Relaxed structures from a DFT study of La on In's site in InP (F-43m); neutral

They can include metastable forms, forms that only their symmetry keeps from distorting, and reference structures, such as a clean host or a free molecule. Many lattices were held, and may come from another functional.

A supercell with the defect (31 In, 1 La and 32 P atoms), relaxed in r2SCAN:
64
Lattice="0 11.8937 0 -11.8937 0 0 0 0 11.8937" pbc="T T T"
In -8.874 3.003 0.012
In -11.891 5.931 0.003
In -5.945 5.931 0.004
In -3.015 8.862 0.012
In -5.945 11.877 0.003
La 0 11.881 0.001
P -4.455 1.472 1.489
P -1.485 4.442 1.49
P -7.407 4.469 1.503
P -10.405 7.421 1.49
P -4.482 7.394 1.501
P -7.434 10.391 1.49
P -10.276 1.601 1.618
P -1.614 10.264 1.618
In -11.882 3.002 3.02
In -5.94 2.958 2.977
In -8.917 5.937 2.978
In -2.971 5.927 2.977
In -5.95 8.903 2.977
In -0.008 8.862 3.02
In -8.874 11.888 3.02
In -3.016 11.869 3.021
P -7.407 1.483 4.488
P -1.484 1.471 4.46
P -4.459 4.445 4.462
P -10.392 4.469 4.488
P -7.431 7.417 4.464
P -1.496 7.393 4.488
P -10.404 10.391 4.461
P -4.483 10.378 4.487
In -2.972 2.958 5.943
In -8.918 8.903 5.945
In -5.945 11.876 5.949
In -8.918 2.958 5.955
In -11.891 5.931 5.95
In -5.944 5.93 5.95
In -2.972 8.903 5.955
In -11.891 11.878 5.95
P -10.405 1.472 7.439
P -4.485 1.484 7.41
P -7.432 4.445 7.436
P -1.499 4.47 7.41
P -10.393 7.394 7.413
P -4.459 7.418 7.436
P -7.407 10.378 7.412
P -1.486 10.392 7.439
In -5.952 2.958 8.922
In -0.009 3.005 8.877
In -8.917 5.927 8.923
In -2.973 5.937 8.922
In -11.883 8.862 8.88
In -5.94 8.904 8.922
In -8.875 11.869 8.879
In -3.017 11.89 8.877
P -1.616 1.603 10.278
P -10.277 10.263 10.282
P -7.434 1.471 10.41
P -10.405 4.443 10.409
P -4.485 4.47 10.396
P -7.407 7.394 10.398
P -1.485 7.42 10.41
P -4.456 10.392 10.408
In -3.017 3.004 11.885
In -8.874 8.861 11.888

A supercell with the defect (107 In, 1 La and 108 P atoms), relaxed in r2SCAN:
216
Lattice="0 17.8406 0 -17.8406 0 0 0 0 17.8406" pbc="T T T"
In -11.896 0 0
In -5.944 0 0
La 0 0 0
In -14.815 3.026 0.014
In -8.92 2.975 0
In 0 5.944 0
In -5.972 5.972 0.005
In -14.866 8.92 0
In -8.92 8.92 0
In -2.975 8.92 0
In -11.869 11.869 0.005
In 0 11.896 0
In -3.026 14.815 0.014
In -8.92 14.866 0
P -10.407 1.486 1.486
P -4.457 1.488 1.488
P -13.339 4.502 1.497
P -7.437 4.462 1.489
P -1.488 4.457 1.488
P -16.354 7.433 1.486
P -10.396 7.444 1.494
P -4.462 7.437 1.489
P -13.379 10.404 1.489
P -7.444 10.396 1.494
P -1.486 10.407 1.486
P -4.502 13.339 1.497
P -16.352 13.383 1.488
P -10.404 13.379 1.489
P -13.383 16.352 1.488
P -7.434 16.354 1.486
P -16.22 1.621 1.621
P -1.621 16.219 1.621
In -14.815 0.014 3.026
In -8.92 0 2.975
In -17.827 3.026 3.026
In -11.884 2.977 2.977
In -5.948 2.974 2.974
In -8.919 5.948 2.978
In -2.974 5.948 2.974
In -14.863 5.956 2.977
In -11.892 8.922 2.978
In -5.948 8.919 2.978
In 0 8.92 2.975
In -14.867 11.893 2.974
In -8.922 11.893 2.978
In -2.977 11.884 2.977
In -0.014 14.815 3.026
In -11.893 14.867 2.974
In -5.956 14.863 2.977
In -3.026 17.827 3.026
P -13.339 1.497 4.502
P -7.437 1.489 4.462
P -1.488 1.488 4.457
P -16.344 4.502 4.502
P -10.403 4.465 4.465
P -4.46 4.46 4.46
P -13.376 7.437 4.465
P -7.433 7.433 4.464
P -1.489 7.437 4.462
P -16.351 10.404 4.462
P -10.407 10.407 4.464
P -4.465 10.403 4.465
P -1.497 13.339 4.502
P -13.38 13.38 4.46
P -7.437 13.376 4.465
P -4.502 16.344 4.502
P -16.352 16.352 4.457
P -10.404 16.351 4.462
In 0 0 5.944
In -8.919 2.978 5.948
In -2.974 2.974 5.948
In -11.891 5.95 5.95
In -5.947 5.947 5.947
In -14.862 8.922 5.948
In -8.92 8.92 5.949
In -2.978 8.919 5.948
In -11.894 11.894 5.947
In -5.949 11.891 5.95
In -14.867 14.867 5.948
In -8.922 14.862 5.948
In -5.972 0.005 5.972
In -14.863 2.977 5.956
In -0.005 5.972 5.972
In -17.835 11.869 5.972
In -2.977 14.863 5.956
In -11.869 17.835 5.972
P -16.354 1.486 7.433
P -10.396 1.494 7.444
P -4.462 1.489 7.437
P -13.376 4.465 7.437
P -7.433 4.464 7.433
P -1.489 4.462 7.437
P -16.346 7.444 7.444
P -10.406 7.435 7.435
P -4.464 7.433 7.433
P -13.377 10.407 7.433
P -7.435 10.406 7.435
P -1.494 10.396 7.444
P -16.351 13.379 7.437
P -10.407 13.377 7.433
P -4.465 13.376 7.437
P -7.444 16.346 7.444
P -13.379 16.351 7.437
P -1.486 16.354 7.433
In -14.866 0 8.92
In -8.92 0 8.92
In -2.975 0 8.92
In -11.892 2.978 8.922
In -5.948 2.978 8.919
In 0 2.975 8.92
In -14.862 5.948 8.922
In -8.92 5.948 8.92
In -2.978 5.948 8.919
In -11.892 8.92 8.92
In -5.948 8.92 8.92
In 0 8.92 8.92
In -14.862 11.893 8.919
In -8.92 11.892 8.92
In -2.978 11.893 8.922
In -11.892 14.862 8.919
In -5.948 14.862 8.922
In 0 14.866 8.92
P -13.379 1.489 10.404
P -7.444 1.494 10.396
P -1.486 1.486 10.407
P -16.351 4.462 10.404
P -10.407 4.464 10.407
P -4.465 4.465 10.403
P -13.377 7.433 10.407
P -7.435 7.435 10.406
P -1.494 7.444 10.396
P -16.346 10.396 10.396
P -10.406 10.406 10.406
P -4.464 10.407 10.407
P -13.376 13.376 10.403
P -7.433 13.377 10.407
P -1.489 13.379 10.404
P -10.396 16.346 10.396
P -16.354 16.354 10.407
P -4.462 16.351 10.404
In -11.869 0.005 11.869
In 0 0 11.897
In -14.867 2.974 11.893
In -8.922 2.978 11.893
In -2.977 2.977 11.884
In -11.894 5.947 11.894
In -5.949 5.95 11.891
In -17.835 5.972 11.869
In -14.862 8.919 11.893
In -8.92 8.92 11.892
In -2.978 8.922 11.893
In -11.891 11.891 11.891
In -5.947 11.894 11.894
In -0.005 11.869 11.869
In -14.863 14.863 11.884
In -8.919 14.862 11.893
In -2.974 14.867 11.893
In -5.972 17.835 11.869
P -4.502 1.497 13.339
P -1.497 4.502 13.339
P -16.344 13.339 13.339
P -13.339 16.344 13.339
P -16.352 1.488 13.383
P -10.404 1.489 13.379
P -13.38 4.46 13.38
P -7.437 4.465 13.376
P -16.351 7.437 13.379
P -10.407 7.433 13.377
P -4.465 7.437 13.376
P -13.376 10.403 13.376
P -7.433 10.407 13.377
P -1.489 10.404 13.379
P -10.403 13.376 13.376
P -4.46 13.38 13.38
P -7.437 16.351 13.379
P -1.488 16.352 13.383
In -3.026 0.014 14.815
In -0.014 3.026 14.815
In -17.827 14.815 14.815
In -14.815 17.827 14.815
In -8.92 0 14.866
In -11.893 2.974 14.867
In -5.956 2.977 14.863
In -14.867 5.948 14.867
In -8.922 5.948 14.862
In -2.977 5.956 14.863
In -11.892 8.919 14.862
In -5.948 8.922 14.862
In 0 8.92 14.866
In -14.863 11.884 14.863
In -8.919 11.893 14.862
In -2.974 11.893 14.867
In -11.884 14.863 14.863
In -5.948 14.867 14.867
P -1.621 1.621 16.219
P -16.22 16.219 16.219
P -4.502 4.502 16.344
P -7.444 7.444 16.346
P -10.396 10.396 16.346
P -13.339 13.339 16.344
P -13.383 1.488 16.352
P -7.434 1.486 16.354
P -16.352 4.457 16.352
P -10.404 4.462 16.351
P -13.379 7.437 16.351
P -1.486 7.433 16.354
P -16.354 10.407 16.354
P -4.462 10.404 16.351
P -7.437 13.379 16.351
P -1.488 13.383 16.352
P -10.407 16.354 16.354
P -4.457 16.352 16.352
In -3.026 3.026 17.827
In -11.869 5.972 17.835
In -5.972 11.869 17.835
In -14.815 14.815 17.827

A supercell with the defect (31 In, 1 La and 32 P atoms), relaxed in HSE06 with r2SCAN's correction to the forces for the k-mesh:
64
Lattice="0 11.8446 0 -11.8446 0 0 0 0 11.8446" pbc="T T T"
La -0.003 0.002 0
In -8.839 3.007 0.01
In -5.923 5.921 0.002
In 0 5.921 0.001
In -3.007 8.839 0.009
In -5.922 11.843 0.001
P -4.438 1.483 1.479
P -1.48 4.441 1.48
P -7.377 4.468 1.493
P -10.362 7.406 1.481
P -4.465 7.38 1.492
P -7.403 10.365 1.48
P -10.231 1.614 1.611
P -1.612 10.234 1.611
In -8.839 0.009 3.006
In -11.836 3.006 3.007
In -5.918 2.961 2.963
In -8.883 5.927 2.964
In -2.962 5.917 2.963
In -0.01 8.838 3.007
In -5.928 8.881 2.963
In -3.007 11.835 3.007
P -1.479 1.482 4.438
P -4.441 4.443 4.44
P -7.401 7.403 4.442
P -10.362 10.365 4.439
P -7.377 1.494 4.466
P -10.35 4.468 4.467
P -1.491 7.379 4.465
P -4.465 10.352 4.466
In -8.883 2.96 5.929
In -2.963 2.961 5.916
In -5.923 5.92 5.924
In 0 5.922 5.924
In -8.883 8.881 5.919
In -2.962 8.881 5.928
In -5.924 11.842 5.923
In 0 11.843 5.923
P -10.363 1.482 7.404
P -4.467 1.495 7.375
P -7.403 4.444 7.402
P -1.494 4.468 7.376
P -10.352 7.381 7.379
P -4.442 7.403 7.401
P -7.378 10.352 7.378
P -1.481 10.365 7.403
In -3.008 0.011 8.837
In -0.011 3.008 8.838
In -11.838 8.84 8.841
In -8.84 11.834 8.84
In -5.93 2.961 8.883
In -8.884 5.918 8.884
In -2.963 5.927 8.883
In -5.918 8.882 8.883
P -1.613 1.616 10.229
P -10.232 10.233 10.233
P -4.467 4.468 10.349
P -7.404 1.481 10.363
P -10.363 4.441 10.362
P -7.377 7.379 10.351
P -1.48 7.406 10.363
P -4.438 10.365 10.361
In -3.008 3.008 11.835
In -8.838 8.838 11.837

A supercell with the defect (31 In, 1 La and 32 P atoms), relaxed in PBEsol with r2SCAN's correction to the forces for the k-mesh:
64
Lattice="0 11.8636 0 -11.8636 0 0 0 0 11.8636" pbc="T T T"
In -5.933 -0.001 0.001
La -0.001 -0.001 0.001
In -8.856 3.008 0.01
In -5.933 5.931 0.001
In -0.001 5.931 0.001
In -3.01 8.854 0.01
P -4.445 1.484 1.482
P -1.482 4.447 1.482
P -7.39 4.474 1.495
P -10.38 7.419 1.482
P -4.472 7.392 1.495
P -7.417 10.382 1.482
P -10.258 1.606 1.604
P -1.604 10.26 1.604
In -8.856 0.008 3.01
In -11.855 3.008 3.01
In -5.927 2.965 2.967
In -8.899 5.936 2.967
In -2.967 5.925 2.967
In -5.938 8.897 2.967
In -0.01 8.854 3.01
In -3.01 11.853 3.01
P -1.482 1.484 4.445
P -4.448 4.45 4.448
P -7.413 7.415 4.448
P -10.38 10.382 4.445
P -7.39 1.497 4.472
P -10.367 4.474 4.472
P -1.495 7.392 4.472
P -4.472 10.369 4.472
In -5.933 -0.001 5.933
In -0.001 -0.001 5.933
In -8.899 2.965 5.938
In -2.967 2.965 5.927
In -5.933 5.931 5.933
In -0.001 5.931 5.933
In -8.899 8.897 5.927
In -2.967 8.897 5.938
P -10.38 1.484 7.417
P -4.472 1.497 7.39
P -7.413 4.45 7.413
P -1.495 4.474 7.39
P -10.367 7.392 7.39
P -4.448 7.415 7.413
P -7.39 10.369 7.39
P -1.482 10.382 7.417
In -3.01 0.008 8.856
In -5.938 2.965 8.899
In -0.01 3.008 8.856
In -8.899 5.925 8.899
In -2.967 5.936 8.899
In -11.855 8.854 8.856
In -5.927 8.897 8.899
In -8.856 11.853 8.856
P -1.604 1.606 10.258
P -10.258 10.26 10.258
P -7.417 1.484 10.38
P -10.38 4.447 10.38
P -4.472 4.474 10.367
P -7.39 7.392 10.367
P -1.482 7.419 10.38
P -4.445 10.382 10.38
In -3.01 3.008 11.855
In -8.856 8.854 11.855
